Tl2SeSO4F2 (Pm)

This crystal was built from KSeO2F (P21/m) by replacing K by Tl, then replacing 50% of the Se by S in an ordered pattern.

VASP relaxed the cell in HSE06, with PBE PAW potentials (O, F, S, Se, Tl_d), a 520 eV cutoff, Gaussian smearing of 0.02 eV, 25% exact exchange screened at 0.2 1/Å, and energies, forces and stresses corrected to twice the k-points along each axis by r2SCAN's change. A copy was also relaxed with r2SCAN (VASP) and the machine-learned potential SevenNet-0.

Computing times, on virtual CPUs of a shared AMD EPYC server
Method | k-points | One run
HSE06 (VASP) | 4×3×3 | 13 min on 16 CPUs
r2SCAN (VASP) | 6×4×4 | 4.1 min on 4 CPUs
mBJ (VASP) | 6×4×4 | 6.4 min on 1 CPU
DD-PBE0 (VASP) | 3×2×2 | 3 min on 6 CPUs
HSE06+BSE (VASP) | 7×5×4 | 33 min on 16 CPUs
SevenNet-0 | n/a | under 1 s on 1 CPU
One run is the wall time to compute the 10-atom cell from scratch, at fixed geometry with those k-points, plus any analysis of its bands, orbitals and charges, which differs between methods. One run of DD-PBE0 (VASP) leaves out the run for its permittivity. Semilocal runs correct the energies, forces and stresses of HSE06 (VASP) for a coarse k-mesh, and a single run's time leaves them out. The time of a method with +BSE in its name includes its semilocal bands and screening, but not the run whose gap it borrows.

Spin-orbit coupling is left out of the properties listed below, though the crystal holds Tl. The formation energy's elemental references include the S8 molecule. The HSE06 k-mesh is coarse, which can put its gap about 0.05 eV off.

The crystal is monoclinic (Pm). Its primitive cell in POSCAR format:
Tl2SeSO4F2
1.0
4.689 0 -0.1231
0 6.2222 0
-2.4704 0 7.2442
O F Tl S Se
4 2 2 1 1
Direct
0.3694 0.0564 0.701
0.6297 0.96 0.3111
0.6297 0.54 0.3111
0.3694 0.4436 0.701
0.1147 0.25 0.8787
0.9192 0.75 0.1232
0.134 0.25 0.3116
0.8437 0.75 0.6726
0.429 0.25 0.8168
0.5612 0.75 0.1729

At 0 K, SevenNet-0 finds a vibration that is very soft or unstable.

Property | HSE06 | r2SCAN | SevenNet-0
Band gap (eV) | 4.43 | 3.13 | n/a
Formation energy (eV/atom) | −1.282 | −1.344 | −1.286
Volume per atom (Å³) | 20.95 | 19.26 | 21.80

In HSE06 the gap is nearly direct; the conduction edge is mainly Se p and O p. The hybrid DD-PBE0 in the program VASP disagrees on the band gap, giving 5.88 eV. Excitons were added by the Bethe-Salpeter equation (HSE06+BSE, in VASP), on PBEsol bands moved rigidly to the gap of HSE06. In tests, such excitons' binding energies lay up to 35% above those of published calculations. The ions are held still. In a polar crystal their screening weakens the real binding, at times severalfold if it is well under 1 eV. The equation's k-mesh and limited bands can put its refractive index 5% off, or 10% near the absorption edge. HSE06's gap is often 1 to 3 eV too narrow in a wide-gap crystal, and about 1 eV in a thin film, which puts the excitons too low by as much, and an index up to 15% too high. In HSE06+BSE, the lowest direct exciton's binding energy is 1.43 eV, the lowest bright exciton's energy is 3.04 eV and the mean refractive index at 589 nm is 1.95. The binding energy counts from the smallest direct gap, and that exciton is bright.